Relaxed structures: MnRu5Al4

One point defect at a time was put into MnRu5Al4: Mn-on-Al antisite (site 2 of 2); Ru vacancy (site 2 of 3). The perfect cell has 40 atoms. Its lattice was held, and the atoms relaxed.

MnRu5Al4 (P4/mmm), spin-polarized, relaxed in r2SCAN:
{"group": "P4/mmm", "cell": {"a": 2.978, "c": 14.957}, "sites": [["Al", "2g", 0, 0, 0.2021], ["Al", "2g", 0, 0, 0.4003], ["Mn", "1a", 0, 0, 0], ["Ru", "1d", 0.5, 0.5, 0.5], ["Ru", "2h", 0.5, 0.5, 0.0986], ["Ru", "2h", 0.5, 0.5, 0.2993]]}

A neutral Mn-on-Al antisite (site 2 of 2) in MnRu5Al4 (P4/mmm), 40-atom cell, spin-polarized, relaxed in r2SCAN:
{"group": "I4mm", "cell": {"a": 5.955, "c": 29.914}, "sites": [["Al", "2a", 0, 0, 0.1017], ["Al", "2a", 0, 0, 0.2994], ["Al", "2a", 0, 0, 0.399], ["Al", "2a", 0, 0, 0.6], ["Al", "2a", 0, 0, 0.7003], ["Al", "2a", 0, 0, 0.8009], ["Al", "2a", 0, 0, 0.8987], ["Al", "4b", 0, 0.5, 0.1011], ["Al", "4b", 0, 0.5, 0.2001], ["Al", "4b", 0, 0.5, 0.2998], ["Al", "4b", 0, 0.5, 0.3988], ["Mn", "2a", 0, 0, 0.2002], ["Mn", "2a", 0, 0, 0.5], ["Mn", "2a", 0, 0, 0.9999], ["Mn", "4b", 0, 0.5, 0], ["Ru", "8c", 0.2494, 0.2494, 0.0495], ["Ru", "8c", 0.2496, 0.2496, 0.3502], ["Ru", "8c", 0.2497, 0.2497, 0.6499], ["Ru", "8c", 0.2498, 0.2498, 0.2497], ["Ru", "8c", 0.2498, 0.2498, 0.9507]]}

A neutral Mn-on-Al antisite (site 2 of 2) in MnRu5Al4 (P4/mmm), 40-atom cell, spin-polarized, relaxed in PBEsol:
{"group": "I4mm", "cell": {"a": 5.924, "c": 29.79}, "sites": [["Al", "2a", 0, 0, 0.1011], ["Al", "2a", 0, 0, 0.2994], ["Al", "2a", 0, 0, 0.3997], ["Al", "2a", 0, 0, 0.5997], ["Al", "2a", 0, 0, 0.7], ["Al", "2a", 0, 0, 0.8006], ["Al", "2a", 0, 0, 0.8995], ["Al", "4b", 0, 0.5, 0.1005], ["Al", "4b", 0, 0.5, 0.1999], ["Al", "4b", 0, 0.5, 0.2999], ["Al", "4b", 0, 0.5, 0.3996], ["Mn", "2a", 0, 0, 0], ["Mn", "2a", 0, 0, 0.1999], ["Mn", "2a", 0, 0, 0.5001], ["Mn", "4b", 0, 0.5, 0.0001], ["Ru", "8c", 0.2491, 0.2491, 0.2495], ["Ru", "8c", 0.2495, 0.2495, 0.1497], ["Ru", "8c", 0.2496, 0.2496, 0.0485], ["Ru", "8c", 0.2497, 0.2497, 0.3505], ["Ru", "8c", 0.2498, 0.2498, 0.9518]]}

A neutral Ru vacancy (site 2 of 3) in MnRu5Al4 (P4/mmm), 40-atom cell, spin-polarized, relaxed in r2SCAN (doubtful):
{"group": "I4mm", "cell": {"a": 5.955, "c": 29.914}, "sites": [["Al", "8c", 0.2478, 0.2478, 0.3505], ["Al", "8c", 0.2486, 0.2486, 0.649], ["Al", "8c", 0.2494, 0.2494, 0.9497], ["Al", "8c", 0.2499, 0.2499, 0.5497], ["Mn", "8c", 0.2449, 0.2449, 0.2511], ["Ru", "2a", 0, 0, 0.1001], ["Ru", "2a", 0, 0, 0.1998], ["Ru", "2a", 0, 0, 0.4001], ["Ru", "2a", 0, 0, 0.5], ["Ru", "2a", 0, 0, 0.6002], ["Ru", "2a", 0, 0, 0.7023], ["Ru", "2a", 0, 0, 0.8001], ["Ru", "2a", 0, 0, 0.8995], ["Ru", "2a", 0, 0, 0.9996], ["Ru", "4b", 0, 0.5, 0.1002], ["Ru", "4b", 0, 0.5, 0.2011], ["Ru", "4b", 0, 0.5, 0.2998], ["Ru", "4b", 0, 0.5, 0.3988], ["Ru", "4b", 0, 0.5, 0.4998]]}

A neutral Ru vacancy (site 2 of 3) in MnRu5Al4 (P4/mmm), 40-atom cell, spin-polarized, relaxed in PBEsol:
{"group": "I4mm", "cell": {"a": 5.924, "c": 29.79}, "sites": [["Al", "8c", 0.2448, 0.2448, 0.349], ["Al", "8c", 0.2481, 0.2481, 0.9493], ["Al", "8c", 0.2487, 0.2487, 0.65], ["Al", "8c", 0.25, 0.25, 0.0501], ["Mn", "8c", 0.2443, 0.2443, 0.2511], ["Ru", "2a", 0, 0, 0.101], ["Ru", "2a", 0, 0, 0.2022], ["Ru", "2a", 0, 0, 0.4004], ["Ru", "2a", 0, 0, 0.5001], ["Ru", "2a", 0, 0, 0.6009], ["Ru", "2a", 0, 0, 0.7047], ["Ru", "2a", 0, 0, 0.7988], ["Ru", "2a", 0, 0, 0.8978], ["Ru", "2a", 0, 0, 0.9998], ["Ru", "4b", 0, 0.5, 0.101], ["Ru", "4b", 0, 0.5, 0.2025], ["Ru", "4b", 0, 0.5, 0.298], ["Ru", "4b", 0, 0.5, 0.3978], ["Ru", "4b", 0, 0.5, 0.4998]]}
